Sr3LaAg4 (R-3m)

This crystal was derived from Ca3LaAg4 (R-3m) by replacing Ca by Sr.

VASP relaxed the cell in r2SCAN, with PBE PAW potentials (Sr_sv, Ag, La), a 520 eV cutoff, Gaussian smearing of 0.1 eV. That geometry also served for GAM (VASP). A copy was also relaxed with PBEsol (VASP) and the machine-learned potential PET-OMAD-S.

Computing times, on virtual CPUs of a shared Intel Xeon server
Method | k-points | One run
r2SCAN (VASP) | 8×8×8 | 5.1 min on 16 CPUs
PBEsol (VASP) | 8×8×8 | 2.7 min on 6 CPUs
GAM (VASP) | 8×8×8 | 25 min on 2 CPUs
PET-OMAD-S | n/a | under 1 s on 1 CPU
One run is the wall time to compute the 8-atom cell from scratch, at fixed geometry with those k-points, plus any analysis of its bands, orbitals and charges, which differs between methods.

GAM is a nonseparable gradient functional of the Minnesota family, made for molecules, including those with transition metals. The density of states is a broadened average over interpolated bands, and can be 20% or more from the value at the Fermi level itself.

data_Sr3LaAg4
_symmetry_space_group_name_H-M 'R-3m'
_symmetry_Int_Tables_number 166
_cell_length_a 5.466
_cell_length_b 5.466
_cell_length_c 26.892
_cell_angle_alpha 90
_cell_angle_beta 90
_cell_angle_gamma 120
loop_
_atom_site_label
_atom_site_fract_x
_atom_site_fract_y
_atom_site_fract_z
Sr1 0 0 0
Sr2 0 0 0.2506
Ag1 0 0 0.1289
Ag2 0 0 0.3789
La1 0 0 0.5

Method | Formation energy (eV/atom) | Volume per atom (Å³) | Bulk modulus (GPa) | Density of states at E_F (states/eV per atom)
r2SCAN | −0.248 | 29.00 | n/a | 0.74
PBEsol | −0.223 | 27.74 | n/a | 0.76
PET-OMAD-S | −0.228 | 27.93 | 36 | n/a
GAM | n/a | n/a | n/a | 0.96

It has no band gap in r2SCAN.

At 0 K, PET-OMAD-S finds no imaginary vibration in a supercell of 32 atoms.